Relaxed structures: ScTaO4

In ScTaO4, one Sc atom in 4 was replaced by Cu or Au. All runs used one cell of 24 atoms, in which the atoms and the lattice relaxed.

Cu substituting for Sc in ScTaO4 (P2/c), 1 in 4, spin-polarized, relaxed in HSE06:
24
Lattice="-4.6432 0 -5.098 4.8488 0 -5.0577 4.746 -5.6485 0.0202" pbc="T T T"
Ta 2.553 -3.82 -8.876
Sc 0.183 -0.963 -8.821
O 3.815 -4.947 -8.011
O 3.556 -2.186 -7.97
O 1.471 -3.404 -7.289
O 1.267 -0.625 -7.074
Cu 4.874 -4.776 -6.327
Ta 2.556 -1.842 -6.332
O -1.01 -0.625 -5.621
O 3.749 -0.652 -5.497
O 3.552 -3.476 -5.44
O -1.214 -3.404 -5.406
O 1.462 -2.243 -4.737
O 6.193 -2.186 -4.684
O 1.209 -5.006 -4.596
O 5.934 -4.947 -4.643
Sc 0.074 -0.963 -3.873
Ta 2.45 -3.84 -3.798
O 3.691 -5.006 -3
O 3.438 -2.243 -2.859
O 1.349 -3.476 -2.156
O 1.151 -0.652 -2.099
Ta 2.344 -1.842 -1.265
Sc 4.772 -4.659 -1.249

Cu substituting for Sc in ScTaO4 (P2/c), 1 in 4, spin-polarized, relaxed in PBEsol:
24
Lattice="-4.6502 0 -5.0911 4.8458 0 -5.0414 4.748 -5.6441 0.0248" pbc="T T T"
Ta 2.545 -3.824 -8.854
Sc 0.173 -0.967 -8.798
O 3.806 -4.953 -7.991
O 3.56 -2.189 -7.951
O 1.461 -3.398 -7.266
O 1.27 -0.624 -7.066
Cu 4.87 -4.765 -6.308
Ta 2.555 -1.835 -6.315
O -1.025 -0.624 -5.599
O 3.748 -0.638 -5.472
O 3.551 -3.466 -5.421
O -1.216 -3.398 -5.4
O 1.452 -2.243 -4.723
O 6.18 -2.189 -4.665
O 1.203 -5.012 -4.589
O 5.934 -4.953 -4.625
Sc 0.072 -0.967 -3.868
Ta 2.447 -3.843 -3.787
O 3.692 -5.012 -2.986
O 3.443 -2.243 -2.851
O 1.344 -3.466 -2.153
O 1.147 -0.638 -2.102
Ta 2.34 -1.835 -1.26
Sc 4.772 -4.649 -1.242

Cu substituting for Sc in ScTaO4 (P2/c), 1 in 4, spin-polarized, relaxed in r2SCAN:
24
Lattice="-4.6522 0 -5.103 4.8532 0 -5.0581 4.7527 -5.6582 0.0225" pbc="T T T"
Ta 2.552 -3.833 -8.88
Sc 0.178 -0.972 -8.824
O 3.813 -4.96 -8.013
O 3.564 -2.193 -7.971
O 1.465 -3.407 -7.294
O 1.272 -0.624 -7.082
Cu 4.878 -4.775 -6.328
Ta 2.558 -1.839 -6.335
O -1.021 -0.624 -5.619
O 3.749 -0.645 -5.494
O 3.558 -3.479 -5.439
O -1.214 -3.407 -5.408
O 1.458 -2.25 -4.741
O 6.192 -2.193 -4.686
O 1.211 -5.021 -4.6
O 5.944 -4.96 -4.643
Sc 0.073 -0.972 -3.877
Ta 2.452 -3.852 -3.799
O 3.693 -5.021 -2.999
O 3.445 -2.25 -2.857
O 1.345 -3.479 -2.159
O 1.154 -0.645 -2.104
Ta 2.346 -1.839 -1.263
Sc 4.778 -4.659 -1.248

Au substituting for Sc in ScTaO4 (P2/c), 1 in 4, spin-polarized, relaxed in HSE06:
24
Lattice="-4.6877 0 -5.1467 4.9132 0 -5.1226 4.8005 -5.7251 0.012" pbc="T T T"
Ta 2.598 -3.828 -8.98
Sc 0.183 -0.992 -8.995
O 3.832 -5.057 -8.243
O 3.622 -2.237 -8.041
O 1.539 -3.478 -7.344
O 1.325 -0.715 -7.255
Au 4.941 -4.826 -6.406
Ta 2.579 -1.873 -6.403
O -1.043 -0.715 -5.581
O 3.803 -0.666 -5.626
O -1.257 -3.478 -5.493
O 3.567 -3.444 -5.449
O 1.479 -2.236 -4.797
O 6.26 -2.237 -4.772
O 6.05 -5.057 -4.57
O 1.232 -5.034 -4.643
Ta 2.485 -3.873 -3.845
Sc 0.099 -0.992 -3.842
O 3.738 -5.034 -3.047
O 3.491 -2.236 -2.893
O 1.403 -3.444 -2.241
O 1.167 -0.666 -2.064
Sc 4.829 -4.71 -1.272
Ta 2.391 -1.873 -1.287

Au substituting for Sc in ScTaO4 (P2/c), 1 in 4, spin-polarized, relaxed in PBEsol:
24
Lattice="-4.6868 0 -5.1391 4.9063 0 -5.1095 4.7966 -5.7165 0.0148" pbc="T T T"
Ta 2.59 -3.823 -8.96
Sc 0.175 -0.997 -8.982
O 3.824 -5.06 -8.226
O 3.625 -2.237 -8.022
O 1.529 -3.471 -7.323
O 1.325 -0.71 -7.254
Au 4.934 -4.818 -6.391
Ta 2.574 -1.865 -6.389
O -1.051 -0.71 -5.556
O 3.798 -0.65 -5.608
O -1.254 -3.471 -5.487
O 3.569 -3.434 -5.435
O 1.471 -2.234 -4.785
O 6.242 -2.237 -4.759
O 6.043 -5.06 -4.555
O 1.225 -5.037 -4.637
Ta 2.481 -3.874 -3.836
Sc 0.1 -0.997 -3.829
O 3.736 -5.037 -3.034
O 3.491 -2.234 -2.887
O 1.392 -3.434 -2.237
O 1.163 -0.65 -2.064
Sc 4.824 -4.695 -1.266
Ta 2.387 -1.865 -1.283

Au substituting for Sc in ScTaO4 (P2/c), 1 in 4, spin-polarized, relaxed in r2SCAN:
24
Lattice="-4.695 0 -5.152 4.9204 0 -5.1274 4.8077 -5.7327 0.0123" pbc="T T T"
Ta 2.601 -3.837 -8.988
Sc 0.181 -1.004 -9.008
O 3.834 -5.073 -8.254
O 3.634 -2.245 -8.044
O 1.538 -3.481 -7.352
O 1.332 -0.713 -7.273
Au 4.949 -4.824 -6.412
Ta 2.581 -1.868 -6.41
O -1.05 -0.713 -5.576
O 3.805 -0.657 -5.63
O -1.256 -3.481 -5.497
O 3.575 -3.44 -5.447
O 1.476 -2.24 -4.806
O 6.263 -2.245 -4.781
O 6.063 -5.073 -4.571
O 1.235 -5.047 -4.65
Ta 2.488 -3.885 -3.849
Sc 0.101 -1.004 -3.841
O 3.742 -5.047 -3.048
O 3.501 -2.24 -2.891
O 1.401 -3.44 -2.25
O 1.172 -0.657 -2.067
Sc 4.836 -4.707 -1.273
Ta 2.396 -1.868 -1.288
